K2ZnZrO4 (F-43m)

This crystal was modelled from K2MgSnO4 (F-43m; itself made from RbAlO2 by substitution) by replacing Sn by Zr, then replacing Mg by Zn.

Structure relaxed by PBE in the program GPAW. Also run on that structure: PBE+U (Quantum ESPRESSO; U = 7 eV on Zn 3d with ortho-atomic projectors) and r2SCAN (VASP). Relaxed separately: the machine-learned potential MACE-MPA-0.

Computing times, on virtual CPUs of a shared server
Method | k-points | One run
PBE (GPAW) | 7×7×7 | 5 min on 2 CPUs
PBE+U (Quantum ESPRESSO) | 7×7×7 | not given
r2SCAN (VASP) | 7×7×7 | not given
MACE-MPA-0 | n/a | under 1 s on 1 CPU
One run is the wall time to compute the 8-atom cell from scratch, at fixed geometry with those k-points, plus any analysis of its bands, orbitals and charges, which differs between methods.

A machine-learned potential finds that this structure, once disturbed, distorts and gains at least 189 meV per atom.

Band gap (eV): PBE gives 1.83, PBE+U gives 2.10, r2SCAN gives 2.32
Formation energy (eV/atom): PBE gives −1.996
Volume per atom (Å³): PBE gives 22.33, MACE-MPA-0 gives 22.78

In PBE the gap is indirect; the valence edge is mainly O p and Zn d; the conduction edge is mainly K s and O s. The hybrid HSE06@PBE in the program GPAW has no result, as it didn't converge within the allowed steps.

At 0 K, MACE-MPA-0 finds it unstable, with imaginary vibration at the zone centre (down to 171i cm⁻¹).

The crystal is cubic, F-43m (No. 216), with a = 8.940 Å. Its sites are O 16e (0.125, 0.125, 0.125); Zn 4a (0, 0, 0); K 4d (1/4, 1/4, 3/4), 4b (0, 0, 1/2); Zr 4c (1/4, 1/4, 1/4).